Relaxed structures: Sn4SSe2Te

Shear strain was applied to Sn4SSe2Te between [001] and [010]. The strain is the decrease of the right angle between them, in hundredths of a radian. Indices refer to the conventional cell of the ordered crystal (Pmmm). On the tetragonal axes of the simpler crystal in which S and Te aren't told apart, [001] is of the type <100> and [010] is of the type <001>. Only the atoms relaxed in the strained cells.

Sn4SSe2Te (Pmmm), unstable to distortion according to a learned potential, relaxed in r2SCAN (VASP):
{"group": "Pmmm", "cell": {"a": 4.267, "b": 6.095, "c": 8.521}, "sites": [["S", "1g", 0, 0.5, 0.5], ["Se", "2s", 0.5, 0, 0.2514], ["Sn", "1a", 0, 0, 0], ["Sn", "1c", 0, 0, 0.5], ["Sn", "2t", 0.5, 0.5, 0.2707], ["Te", "1e", 0, 0.5, 0]]}

Sn4SSe2Te (Pmmm), unstable to distortion according to a learned potential, relaxed in rev-vdW-DF2 (CP2K):
{"group": "Pmmm", "cell": {"a": 4.322, "b": 6.179, "c": 8.649}, "sites": [["S", "1g", 0, 0.5, 0.5], ["Se", "2s", 0.5, 0, 0.2513], ["Sn", "1a", 0, 0, 0], ["Sn", "1c", 0, 0, 0.5], ["Sn", "2t", 0.5, 0.5, 0.2709], ["Te", "1e", 0, 0.5, 0]]}

Sn4SSe2Te (Pmmm), +2.25% shear strain between [001] and [010], relaxed in r2SCAN (VASP):
{"group": "P2/m", "cell": {"a": 6.095, "b": 4.266, "c": 8.524, "beta": 91.29}, "sites": [["S", "1g", 0.5, 0, 0.5], ["Se", "2n", 0.0087, 0.5, 0.2513], ["Sn", "1a", 0, 0, 0], ["Sn", "1c", 0, 0, 0.5], ["Sn", "2n", 0.4945, 0.5, 0.2708], ["Te", "1d", 0.5, 0, 0]]}

Sn4SSe2Te (Pmmm), +2.25% shear strain between [001] and [010], relaxed in PBEsol (VASP):
{"group": "P2/m", "cell": {"a": 6.023, "b": 4.216, "c": 8.422, "beta": 91.29}, "sites": [["S", "1g", 0.5, 0, 0.5], ["Se", "2n", 0.0038, 0.5, 0.2508], ["Sn", "1a", 0, 0, 0], ["Sn", "1c", 0, 0, 0.5], ["Sn", "2n", 0.4992, 0.5, 0.2715], ["Te", "1d", 0.5, 0, 0]]}

Sn4SSe2Te (Pmmm), +2.25% shear strain between [001] and [010], relaxed in rev-vdW-DF2 (CP2K):
{"group": "P2/m", "cell": {"a": 6.179, "b": 4.322, "c": 8.651, "beta": 91.29}, "sites": [["S", "1g", 0.5, 0, 0.5], ["Se", "2n", 0.0048, 0.5, 0.2513], ["Sn", "1a", 0, 0, 0], ["Sn", "1c", 0, 0, 0.5], ["Sn", "2n", 0.4975, 0.5, 0.271], ["Te", "1d", 0.5, 0, 0]]}

Sn4SSe2Te (Pmmm), +4.5% shear strain between [001] and [010], relaxed in r2SCAN (VASP):
{"group": "P2/m", "cell": {"a": 6.096, "b": 4.266, "c": 8.525, "beta": 92.58}, "sites": [["S", "1g", 0.5, 0, 0.5], ["Se", "2n", 0.014, 0.5, 0.2512], ["Sn", "1a", 0, 0, 0], ["Sn", "1c", 0, 0, 0.5], ["Sn", "2n", 0.4922, 0.5, 0.2711], ["Te", "1d", 0.5, 0, 0]]}

Sn4SSe2Te (Pmmm), +4.5% shear strain between [001] and [010], relaxed in PBEsol (VASP):
{"group": "P2/m", "cell": {"a": 6.024, "b": 4.216, "c": 8.424, "beta": 92.58}, "sites": [["S", "1g", 0.5, 0, 0.5], ["Se", "2n", 0.0076, 0.5, 0.2507], ["Sn", "1a", 0, 0, 0], ["Sn", "1c", 0, 0, 0.5], ["Sn", "2n", 0.4986, 0.5, 0.2716], ["Te", "1d", 0.5, 0, 0]]}

Sn4SSe2Te (Pmmm), +4.5% shear strain between [001] and [010], relaxed in rev-vdW-DF2 (CP2K):
{"group": "P2/m", "cell": {"a": 6.18, "b": 4.322, "c": 8.652, "beta": 92.58}, "sites": [["S", "1g", 0.5, 0, 0.5], ["Se", "2n", 0.0087, 0.5, 0.2513], ["Sn", "1a", 0, 0, 0], ["Sn", "1c", 0, 0, 0.5], ["Sn", "2n", 0.4953, 0.5, 0.2709], ["Te", "1d", 0.5, 0, 0]]}

Sn4SSe2Te (Pmmm), +6.75% shear strain between [001] and [010], relaxed in r2SCAN (VASP):
{"group": "P2/m", "cell": {"a": 6.098, "b": 4.266, "c": 8.528, "beta": 93.87}, "sites": [["S", "1g", 0.5, 0, 0.5], ["Se", "2n", 0.0186, 0.5, 0.2511], ["Sn", "1a", 0, 0, 0], ["Sn", "1c", 0, 0, 0.5], ["Sn", "2n", 0.4922, 0.5, 0.2712], ["Te", "1d", 0.5, 0, 0]]}

Sn4SSe2Te (Pmmm), +6.75% shear strain between [001] and [010], relaxed in PBEsol (VASP):
{"group": "P2/m", "cell": {"a": 6.026, "b": 4.216, "c": 8.426, "beta": 93.87}, "sites": [["S", "1g", 0.5, 0, 0.5], ["Se", "2n", 0.0118, 0.5, 0.2507], ["Sn", "1a", 0, 0, 0], ["Sn", "1c", 0, 0, 0.5], ["Sn", "2n", 0.4986, 0.5, 0.2719], ["Te", "1d", 0.5, 0, 0]]}

Sn4SSe2Te (Pmmm), +6.75% shear strain between [001] and [010], relaxed in rev-vdW-DF2 (CP2K):
{"group": "P2/m", "cell": {"a": 6.182, "b": 4.322, "c": 8.655, "beta": 93.87}, "sites": [["S", "1g", 0.5, 0, 0.5], ["Se", "2n", 0.0124, 0.5, 0.2512], ["Sn", "1a", 0, 0, 0], ["Sn", "1c", 0, 0, 0.5], ["Sn", "2n", 0.4942, 0.5, 0.2711], ["Te", "1d", 0.5, 0, 0]]}
